Crystal record: LaBiGa2S6 (P4/mmm)

This crystal was modelled from LaYGa2S6 (P4/mmm; itself made from LaAlO3 by substitution) by replacing Y by Bi.

The geometry is from PBEsol (GPAW, 550 eV cutoff) under symmetry constraints.

Computing times, on virtual CPUs of a shared server
Method | k-points | One run
PBEsol (GPAW) | 7×7×4 | 2.7 min on 2 CPUs
TPSS (VASP) | 7×7×4 | not given
One run is the wall time to compute the 10-atom cell from scratch, at fixed geometry with those k-points, plus any analysis of its bands, orbitals and charges, which differs between methods.

A machine-learned potential finds that this structure, once disturbed, distorts and gains at least 362 meV per atom. The density of states is a broadened average over interpolated bands, and can be 20% or more from the value at the Fermi level itself. The formation energy's elemental references include the S8 molecule.

Tetragonal, P4/mmm (No. 123), with a = 4.689 Å, c = 9.371 Å
S 4i (0, 1/2, 0.252), 1a (0, 0, 0), 1b (0, 0, 1/2)
Ga 2g (0, 0, 0.250)
Bi 1d (1/2, 1/2, 1/2)
La 1c (1/2, 1/2, 0)

Property | PBEsol
Formation energy (eV/atom) | −0.605
Volume per atom (Å³) | 20.60
Density of states at E_F (states/eV per atom) | 0.25

It has no band gap in PBEsol, and the states at the Fermi level are mainly S p. The machine-learned potential SevenNet-l3i5 has no result, as it relaxes the crystal to another structure.